Relaxed structures: LiSbS

In LiSbS, every Sb atom was replaced by P or Bi. Each began in the structure of LiSbS, and the atoms and the lattice relaxed within its symmetry.

LiSbS (P21/m), relaxed in rev-vdW-DF2 (VASP):
{"group": "P2_1/m", "cell": {"a": 4.458, "b": 4.396, "c": 7.087, "beta": 90.36}, "sites": [["Li", "2e", 0.2479, 0.75, 0.0025], ["S", "2e", 0.2504, 0.25, 0.8494], ["Sb", "2e", 0.2212, 0.25, 0.5022]]}

LiSbS (P21/m), relaxed in LDA (GPAW):
{"group": "P2_1/m", "cell": {"a": 4.351, "b": 4.307, "c": 7.001, "beta": 90.26}, "sites": [["Li", "2e", 0.2475, 0.75, 0.0021], ["S", "2e", 0.2513, 0.25, 0.8474], ["Sb", "2e", 0.2242, 0.25, 0.502]]}

LiSbS (P21/m), relaxed in vdW-DF2 (VASP):
{"group": "P2_1/m", "cell": {"a": 4.671, "b": 4.553, "c": 7.286, "beta": 91.8}, "sites": [["Li", "2e", 0.25, 0.75, 0.0028], ["S", "2e", 0.243, 0.25, 0.8578], ["Sb", "2e", 0.2117, 0.25, 0.5123]]}

LiPS (P21/m), relaxed in rev-vdW-DF2 (VASP):
{"group": "P2_1/m", "cell": {"a": 4.385, "b": 3.698, "c": 6.885, "beta": 94.91}, "sites": [["Li", "2e", 0.2494, 0.75, 0.0422], ["P", "2e", 0.1687, 0.25, 0.5138], ["S", "2e", 0.234, 0.25, 0.8229]]}

LiPS (P21/m), relaxed in LDA (GPAW):
{"group": "P2_1/m", "cell": {"a": 4.267, "b": 3.637, "c": 6.84, "beta": 94.72}, "sites": [["Li", "2e", 0.2489, 0.75, 0.0392], ["P", "2e", 0.1719, 0.25, 0.5131], ["S", "2e", 0.2342, 0.25, 0.8214]]}

LiPS (P21/m), relaxed in vdW-DF2 (VASP):
{"group": "P2_1/m", "cell": {"a": 4.481, "b": 3.859, "c": 7.075, "beta": 96.37}, "sites": [["Li", "2e", 0.2542, 0.75, 0.0331], ["P", "2e", 0.1665, 0.25, 0.521], ["S", "2e", 0.2224, 0.25, 0.8281]]}

LiPS (P21/m), relaxed in r2SCAN+rVV10 (VASP) (doubtful: it relaxed to a cell whose proportions differ from the given one's by over 8%):
{"group": "P2_1/m", "cell": {"a": 4.622, "b": 3.599, "c": 6.646, "beta": 94.58}, "sites": [["Li", "2e", 0.2453, 0.75, 0.0641], ["P", "2e", 0.1612, 0.25, 0.5117], ["S", "2e", 0.2456, 0.25, 0.8258]]}

LiBiS (P21/m), relaxed in rev-vdW-DF2 (VASP) (doubtful):
{"group": "P2_1/m", "cell": {"a": 4.589, "b": 4.546, "c": 7.031, "beta": 90.93}, "sites": [["Bi", "2e", 0.2281, 0.75, 0.5063], ["Li", "2e", 0.2464, 0.25, 0.9989], ["S", "2e", 0.2564, 0.75, 0.1415]]}

LiBiS (P21/m), relaxed in LDA (GPAW):
{"group": "P2_1/m", "cell": {"a": 4.491, "b": 4.46, "c": 6.926, "beta": 91.0}, "sites": [["Bi", "2e", 0.231, 0.75, 0.5078], ["Li", "2e", 0.2461, 0.25, 0.999], ["S", "2e", 0.2574, 0.75, 0.143]]}

LiBiS (P21/m), relaxed in vdW-DF2 (VASP):
{"group": "P2_1/m", "cell": {"a": 4.769, "b": 4.706, "c": 7.342, "beta": 90.75}, "sites": [["Bi", "2e", 0.2227, 0.25, 0.5105], ["Li", "2e", 0.2489, 0.75, 0.0007], ["S", "2e", 0.2479, 0.25, 0.8679]]}
